Relaxed structures: MgNiSi

In MgNiSi, every Ni atom was replaced by Cu, Ba or Pt. Each began in the structure of MgNiSi, and the atoms and the lattice relaxed within its symmetry.

MgNiSi (P4/nmm), relaxed in PBEsol (VASP):
{"group": "P4/nmm", "origin": 2, "cell": {"a": 3.852, "c": 5.985}, "sites": [["Mg", "2c", 0.25, 0.25, 0.6715], ["Ni", "2a", 0.25, 0.75, 0], ["Si", "2c", 0.25, 0.25, 0.2119]]}

MgNiSi (P4/nmm), relaxed in LDA (GPAW):
{"group": "P4/nmm", "origin": 2, "cell": {"a": 3.821, "c": 5.904}, "sites": [["Mg", "2c", 0.25, 0.25, 0.673], ["Ni", "2a", 0.25, 0.75, 0], ["Si", "2c", 0.25, 0.25, 0.2126]]}

MgNiSi (P4/nmm), relaxed in OFR2 (VASP):
{"group": "P4/nmm", "origin": 2, "cell": {"a": 3.849, "c": 5.955}, "sites": [["Mg", "2c", 0.25, 0.25, 0.6737], ["Ni", "2a", 0.25, 0.75, 0], ["Si", "2c", 0.25, 0.25, 0.2141]]}

MgNiSi (P4/nmm), relaxed in AM05 (SIESTA):
{"group": "P4/nmm", "origin": 2, "cell": {"a": 3.85, "c": 6.019}, "sites": [["Mg", "2c", 0.25, 0.25, 0.6693], ["Ni", "2a", 0.25, 0.75, 0], ["Si", "2c", 0.25, 0.25, 0.2122]]}

MgCuSi (P4/nmm), relaxed in LDA (GPAW):
{"group": "P4/nmm", "origin": 2, "cell": {"a": 3.856, "c": 6.092}, "sites": [["Cu", "2a", 0.25, 0.75, 0], ["Mg", "2c", 0.25, 0.25, 0.6707], ["Si", "2c", 0.25, 0.25, 0.2318]]}

MgCuSi (P4/nmm), relaxed in r2SCAN (VASP):
{"group": "P4/nmm", "origin": 2, "cell": {"a": 3.898, "c": 6.173}, "sites": [["Cu", "2a", 0.25, 0.75, 0], ["Mg", "2c", 0.25, 0.25, 0.6708], ["Si", "2c", 0.25, 0.25, 0.2315]]}

MgCuSi (P4/nmm), relaxed in OFR2 (VASP):
{"group": "P4/nmm", "origin": 2, "cell": {"a": 3.884, "c": 6.145}, "sites": [["Cu", "2a", 0.25, 0.75, 0], ["Mg", "2c", 0.25, 0.25, 0.6706], ["Si", "2c", 0.25, 0.25, 0.2324]]}

MgCuSi (P4/nmm), relaxed in HSE06 (VASP):
{"group": "P4/nmm", "origin": 2, "cell": {"a": 3.908, "c": 6.213}, "sites": [["Cu", "2a", 0.25, 0.75, 0], ["Mg", "2c", 0.25, 0.25, 0.6683], ["Si", "2c", 0.25, 0.25, 0.2348]]}

MgCuSi (P4/nmm), relaxed in AM05 (SIESTA):
{"group": "P4/nmm", "origin": 2, "cell": {"a": 3.896, "c": 6.188}, "sites": [["Cu", "2a", 0.25, 0.75, 0], ["Mg", "2c", 0.25, 0.25, 0.6694], ["Si", "2c", 0.25, 0.25, 0.2318]]}

MgBaSi (P4/nmm), unstable to distortion according to a learned potential, relaxed in PBEsol (VASP) (doubtful):
{"group": "P4/nmm", "origin": 2, "cell": {"a": 4.552, "c": 8.033}, "sites": [["Ba", "2a", 0.25, 0.75, 0], ["Mg", "2c", 0.25, 0.25, 0.6216], ["Si", "2c", 0.25, 0.25, 0.2921]]}

MgBaSi (P4/nmm), unstable to distortion according to a learned potential, relaxed in LDA (GPAW):
{"group": "P4/nmm", "origin": 2, "cell": {"a": 4.545, "c": 7.975}, "sites": [["Ba", "2a", 0.25, 0.75, 0], ["Mg", "2c", 0.25, 0.25, 0.622], ["Si", "2c", 0.25, 0.25, 0.2939]]}

MgBaSi (P4/nmm), unstable to distortion according to a learned potential, relaxed in r2SCAN (VASP):
{"group": "P4/nmm", "origin": 2, "cell": {"a": 4.832, "c": 7.925}, "sites": [["Ba", "2a", 0.25, 0.75, 0], ["Mg", "2c", 0.25, 0.25, 0.6113], ["Si", "2c", 0.25, 0.25, 0.2825]]}

MgBaSi (P4/nmm), unstable to distortion according to a learned potential, relaxed in AM05 (SIESTA):
{"group": "P4/nmm", "origin": 2, "cell": {"a": 4.633, "c": 8.032}, "sites": [["Ba", "2a", 0.25, 0.75, 0], ["Mg", "2c", 0.25, 0.25, 0.6227], ["Si", "2c", 0.25, 0.25, 0.29]]}

MgPtSi (P4/nmm), unstable to distortion according to a learned potential, relaxed in LDA (GPAW):
{"group": "P4/nmm", "origin": 2, "cell": {"a": 4.04, "c": 6.087}, "sites": [["Mg", "2c", 0.25, 0.25, 0.6709], ["Pt", "2a", 0.25, 0.75, 0], ["Si", "2c", 0.25, 0.25, 0.2379]]}

MgPtSi (P4/nmm), unstable to distortion according to a learned potential, relaxed in r2SCAN (VASP):
{"group": "P4/nmm", "origin": 2, "cell": {"a": 4.105, "c": 6.098}, "sites": [["Mg", "2c", 0.25, 0.25, 0.6732], ["Pt", "2a", 0.25, 0.75, 0], ["Si", "2c", 0.25, 0.25, 0.2345]]}

MgPtSi (P4/nmm), unstable to distortion according to a learned potential, relaxed in OFR2 (VASP):
{"group": "P4/nmm", "origin": 2, "cell": {"a": 4.076, "c": 6.099}, "sites": [["Mg", "2c", 0.25, 0.25, 0.673], ["Pt", "2a", 0.25, 0.75, 0], ["Si", "2c", 0.25, 0.25, 0.2376]]}

MgPtSi (P4/nmm), unstable to distortion according to a learned potential, relaxed in AM05 (SIESTA):
{"group": "P4/nmm", "origin": 2, "cell": {"a": 4.071, "c": 6.179}, "sites": [["Mg", "2c", 0.25, 0.25, 0.6678], ["Pt", "2a", 0.25, 0.75, 0], ["Si", "2c", 0.25, 0.25, 0.235]]}

MgPtSi (P4/nmm), held on the lattice of MgNiSi, relaxed in PBEsol (VASP):
{"group": "P4/nmm", "origin": 2, "cell": {"a": 3.852, "c": 5.985}, "sites": [["Mg", "2c", 0.25, 0.25, 0.6678], ["Pt", "2a", 0.25, 0.75, 0], ["Si", "2c", 0.25, 0.25, 0.2547]]}

MgPtSi (P4/nmm), held on the lattice of MgNiSi, relaxed in LDA (GPAW):
{"group": "P4/nmm", "origin": 2, "cell": {"a": 3.821, "c": 5.904}, "sites": [["Mg", "2c", 0.25, 0.25, 0.6698], ["Pt", "2a", 0.25, 0.75, 0], ["Si", "2c", 0.25, 0.25, 0.2578]]}

MgPtSi (P4/nmm), held on the lattice of MgNiSi, relaxed in r2SCAN (VASP):
{"group": "P4/nmm", "origin": 2, "cell": {"a": 3.873, "c": 5.949}, "sites": [["Mg", "2c", 0.25, 0.25, 0.6702], ["Pt", "2a", 0.25, 0.75, 0], ["Si", "2c", 0.25, 0.25, 0.2546]]}

MgPtSi (P4/nmm), held on the lattice of MgNiSi, relaxed in OFR2 (VASP):
{"group": "P4/nmm", "origin": 2, "cell": {"a": 3.849, "c": 5.954}, "sites": [["Mg", "2c", 0.25, 0.25, 0.67], ["Pt", "2a", 0.25, 0.75, 0], ["Si", "2c", 0.25, 0.25, 0.2567]]}

MgPtSi (P4/nmm), held on the lattice of MgNiSi, relaxed in AM05 (SIESTA):
{"group": "P4/nmm", "origin": 2, "cell": {"a": 3.85, "c": 6.019}, "sites": [["Mg", "2c", 0.25, 0.25, 0.6661], ["Pt", "2a", 0.25, 0.75, 0], ["Si", "2c", 0.25, 0.25, 0.2544]]}
